Crystal record: Ga5As4Sb (I-4)

Ga5As4Sb was modelled from In5As4Sb (I-4; itself made from InAs by substitution) by replacing In by Ga.

Method
Structure relaxed by r2SCAN in our DFT code. Also run on that structure: the hybrid HSE06 (VASP).

Computing times, on virtual CPUs of a shared AMD EPYC server
Method | k-points | One run
r2SCAN (our DFT code) | 5×5×5 | 91 s on 1 CPU
r2SCAN+rVV10 (our DFT code) | 5×5×5 | 55 s on 1 CPU
MS0 (VASP) | 5×5×5 | not given
r2SCAN0 (VASP) | 3×3×3 | not given
HSE06 (VASP) | 3×3×3 | not given
One run is the wall time to compute the 10-atom cell from scratch, at fixed geometry with those k-points, plus any analysis of its bands, orbitals and charges, which differs between methods.

Spin-orbit coupling is left out of the properties listed below, though the crystal holds Sb. For the thermal conductivity, force constants were fitted to randomly displaced supercells, with k-meshes of their own, for the phonons' Boltzmann equation with three-phonon, four-phonon and isotope scattering. The crystal is perfect, ordered and at its 0 K volume, and conduction and scattering by electrons are left out. With r2SCAN or PBEsol, half of about 90 measured crystals came within a fifth and nine in ten within a factor of 2, not counting the softest and most anharmonic, for which no value is given. A random alloy can conduct several times less than an ordered one, and tens of times less if its masses differ widely. A learned potential lacks long-range dipole forces, and is typically 10 to 25% from DFT.

Structure
The crystal is tetragonal (I-4). Its primitive cell in POSCAR format:
Ga5As4Sb
1.0
-4.5519 4.5519 2.8803
4.5519 -4.5519 2.8803
4.5519 4.5519 -2.8803
As Ga Sb
4 5 1
Direct
0.8507 0.5545 0.9035
0.651 0.9472 0.0965
0.0528 0.1493 0.7039
0.4455 0.349 0.2961
0.3072 0.9109 0.1866
0.7243 0.1206 0.8134
0.0891 0.2757 0.3963
0.5 0.5 0
0.8794 0.6928 0.6037
0.25 0.75 0.5

Properties
Property | r2SCAN | HSE06
Band gap (eV) | 0.79 | 1.18
Formation energy (eV/atom) | −0.401 | n/a
Volume per atom (Å³) | 23.87 | n/a
Mean lattice thermal conductivity at 300 K (W/(m K)) | 25.4 | n/a

In r2SCAN the gap is direct; the conduction edge is mainly Ga s and As s. r2SCAN0 typically makes a semiconductor's gap 0.7 eV too wide. The hybrid r2SCAN0 in the program VASP disagrees on the band gap, giving 1.98 eV. LDA in the program GPAW disagrees on the band gap, giving 0.17 eV.

Stability
At 0 K, r2SCAN finds no imaginary vibration at the zone centre.